Relaxed structures: YSc2AlN4

In YSc2AlN4, one N atom in 16 (next to 1 Al, 4 Sc and 1 Y) was replaced by C or O. All runs used one cell of 32 atoms, in which the atoms and the lattice relaxed.

C substituting for N (next to 1 Al, 4 Sc and 1 Y) in YSc2AlN4 (Cm), 1 in 16, relaxed in r2SCAN (VASP):
32
Lattice="5.2653 -4.7535 0.058 4.3729 1.5906 5.6543 -6.1693 -1.5913 5.5372" pbc="T T T"
N 4.016 -3.185 0.668
Y 2.42 -1.585 1.397
N 0.992 -3.172 2.276
N 0.988 0.006 2.274
Sc -0.412 -1.578 2.819
Sc 4.841 -3.171 2.883
N 3.412 -4.748 3.646
N 3.411 -1.583 3.641
Sc 1.93 -3.167 4.221
Sc -3.342 -1.581 4.183
Sc 1.938 0.004 4.224
N 0.415 -4.773 4.928
N 0.419 -1.568 4.921
N 5.679 -3.167 4.98
Al 4.276 -4.752 5.47
Al -0.993 -3.167 5.466
Al 4.276 -1.582 5.47
N 3.125 -3.171 6.225
N -2.147 -1.575 6.206
N 3.128 0.006 6.224
Y 1.525 -4.748 7.003
Y 1.517 -1.584 6.983
Y 6.792 -3.174 7.06
N 0.049 -3.178 7.839
N 0.073 0.001 7.871
Sc -1.321 -1.587 8.428
Sc 3.954 -3.173 8.477
N 2.51 -4.76 9.24
C 2.507 -1.585 9.214
Sc 1.015 -3.181 9.823
N -0.496 -1.591 10.521
Al 3.374 -4.754 11.067

C substituting for N (next to 1 Al, 4 Sc and 1 Y) in YSc2AlN4 (Cm), 1 in 16, relaxed in PBEsol (VASP):
32
Lattice="5.2337 -4.7363 0.0485 4.3353 1.5826 5.5846 -6.1399 -1.5834 5.4872" pbc="T T T"
N 3.985 -3.174 0.661
Y 2.409 -1.579 1.376
N 0.967 -3.16 2.228
N 0.964 0.005 2.227
Sc 4.799 -3.159 2.847
Sc -0.422 -1.57 2.79
N 3.381 -4.729 3.592
N 3.378 -1.578 3.587
Sc -3.328 -1.573 4.135
Sc 1.913 -3.155 4.166
Sc 1.921 0.003 4.169
N 0.416 -4.75 4.867
N 5.646 -3.156 4.907
N 0.419 -1.565 4.858
Al 4.257 -4.736 5.438
Al -0.975 -3.16 5.434
Al 4.256 -1.577 5.438
N -2.15 -1.569 6.149
N 3.089 -3.159 6.161
N 3.091 0.004 6.161
Y 1.509 -4.73 6.923
Y 1.498 -1.578 6.903
Y 6.742 -3.164 6.97
N 0.025 -3.166 7.736
N 0.042 0.001 7.759
Sc -1.335 -1.581 8.34
Sc 3.908 -3.162 8.379
N 2.475 -4.743 9.127
C 2.471 -1.578 9.105
Sc 0.995 -3.169 9.709
N -0.502 -1.584 10.399
Al 3.352 -4.737 10.973

O substituting for N (next to 1 Al, 4 Sc and 1 Y) in YSc2AlN4 (Cm), 1 in 16, relaxed in r2SCAN (VASP):
32
Lattice="5.26 -4.7376 0.051 4.3572 1.5804 5.598 -6.1678 -1.5833 5.4986" pbc="T T T"
N 4.014 -3.143 0.605
Y 2.404 -1.584 1.391
N 0.938 -3.161 2.231
N 0.944 -0.007 2.222
Sc -0.419 -1.568 2.807
Sc 4.817 -3.172 2.87
N 3.396 -4.756 3.609
N 3.396 -1.579 3.606
Sc -3.349 -1.574 4.145
Sc 1.919 -3.161 4.188
Sc 1.936 0.006 4.182
N 0.398 -4.746 4.889
N 5.684 -3.129 4.907
N 0.386 -1.59 4.889
Al 4.266 -4.761 5.439
Al 4.278 -1.585 5.434
Al -0.86 -3.163 5.723
N -2.146 -1.603 6.119
N 3.119 -3.164 6.18
N 3.121 0.008 6.171
Y 1.536 -4.758 6.946
Y 1.523 -1.561 6.902
Y 6.769 -3.153 6.99
N -0.002 -3.159 7.631
N 0.056 0.004 7.78
Sc 3.938 -3.167 8.402
Sc -1.342 -1.573 8.37
N 2.486 -4.718 9.148
O 2.442 -1.587 9.05
Sc 1.008 -3.172 9.737
N -0.476 -1.595 10.399
Al 3.364 -4.715 10.997

O substituting for N (next to 1 Al, 4 Sc and 1 Y) in YSc2AlN4 (Cm), 1 in 16, relaxed in PBEsol (VASP):
32
Lattice="5.2235 -4.7211 0.0417 4.318 1.5753 5.53 -6.1351 -1.5789 5.4497" pbc="T T T"
N 3.98 -3.134 0.601
Y 2.398 -1.577 1.371
N 0.908 -3.149 2.165
N 0.916 -0.007 2.162
Sc 4.774 -3.156 2.83
Sc -0.427 -1.558 2.774
N 3.363 -4.736 3.557
N 3.364 -1.573 3.556
Sc 1.9 -3.148 4.132
Sc -3.336 -1.562 4.105
Sc 1.915 0.003 4.131
N 0.399 -4.725 4.819
N 5.647 -3.128 4.841
N 0.391 -1.588 4.823
Al 4.247 -4.736 5.41
Al 4.257 -1.578 5.417
Al -0.875 -3.153 5.615
N 3.074 -3.151 6.118
N -2.15 -1.594 6.058
N 3.076 0.003 6.111
Y 1.499 -1.562 6.832
Y 1.513 -4.738 6.868
Y 6.72 -3.142 6.903
N -0.01 -3.148 7.568
N 0.026 0.003 7.666
Sc 3.889 -3.161 8.304
Sc -1.353 -1.573 8.285
N 2.45 -4.708 9.042
O 2.426 -1.579 8.985
Sc 0.977 -3.169 9.629
N -0.482 -1.584 10.286
Al 3.343 -4.71 10.913
